BiCuCoSn (P3m1)

BiCuCoSn was modelled from AuCuCoSn (P3m1; itself made from SnCu by substitution) by replacing Au by Bi.

We optimised the atoms and lattice with plane-wave PBEsol in VASP, keeping the symmetry. For comparison we relaxed it with the machine-learned potential PET-OMat-S.

Computing times, on virtual CPUs of a shared server
Method | k-points | One run
PBEsol (VASP) | 10×10×7 | 53 s on 1 CPU
r2SCAN (VASP) | 10×10×7 | 2.6 min on 2 CPUs
PET-OMat-S | n/a | under 1 s on 1 CPU
One run is the wall time to compute the 4-atom cell from scratch, at fixed geometry with those k-points, plus any analysis of its bands, orbitals and charges, which differs between methods.

The properties listed below are for a state with no moment on Co. The plasma energy is the unscreened one, from the bands' slopes on the Fermi surface, which was sampled on a fine grid of its own, and not on the k-mesh. It is not the plasmon's energy, which is shifted by transitions between bands. Among metals that have been measured, Drude fits to optical data mostly come within 10% of such values for simple and noble metals. They are up to about 40% lower for transition metals and their compounds, and lower still for strongly correlated ones. The mean over directions is a root mean square, and can be far from the value in any one direction: here the values in the basal plane and along c differ by a factor of up to 1.6. Spin-orbit coupling can matter with Bi: in tests on metals with 5d elements, it lowered the plasma energy by 5% typically and 17% at most. The product ρλ of resistivity and mean free path follows from the Fermi surface alone, which was sampled on a fine grid of its own, and not on the k-mesh. It assumes one mean free path λ for all electrons, and gives neither ρ nor λ by itself. The smaller it is, the less resistivity a thin film's or wire's surfaces add. As a guide to real films it is rough: among metals that have been measured, fits to resistivity against thickness match it for some, and are larger for most, at times tenfold. The mean over directions is a harmonic one, and can be far from the value in any one direction: here the values in the basal plane and along c differ by a factor of up to 2.2. Spin-orbit coupling can matter with Bi: in tests on W and Pt, it raised ρλ by 10 to 25%.

Method | Formation energy (eV/atom) | Volume per atom (Å³) | Drude plasma energy (mean over directions), in eV | Resistivity times mean free path, ρλ (mean over directions), in 10⁻¹⁶ Ω m²
PBEsol | 0.032 | 18.31 | 4.83 | 11.3
PET-OMat-S | 0.080 | 19.20 | n/a | n/a

It has no band gap in PBEsol, and the states at the Fermi level are mainly Co d.

At 0 K, PBEsol finds no imaginary vibration at the zone centre. In PBEsol it is unstable against its elements.

{"space_group": "P3m1 (No. 156)", "abc_angstrom": [4.057, 4.057, 5.138], "angles": [90, 90, 120], "sites": [["Co", "1a", 0, 0, 0.0093], ["Cu", "1a", 0, 0, 0.4936], ["Sn", "1b", 0.3333, 0.6667, 0.2265], ["Bi", "1c", 0.6667, 0.3333, 0.7706]]}